Relaxed structures: LaTiNO2

In LaTiNO2, every Ti atom was replaced by Ge, Zr or Hf. Each began in the structure of LaTiNO2, and the atoms and the lattice relaxed within its symmetry.

LaGeNO2 (Pmma), unstable to distortion according to a learned potential, relaxed in PBE (VASP):
{"group": "Pmma", "cell": {"a": 5.534, "b": 3.849, "c": 5.536}, "sites": [["Ge", "2f", 0.25, 0.5, 0.2691], ["La", "2e", 0.25, 0, 0.7524], ["N", "2d", 0, 0.5, 0.5], ["O", "2b", 0, 0.5, 0], ["O", "2e", 0.25, 0, 0.2203]]}
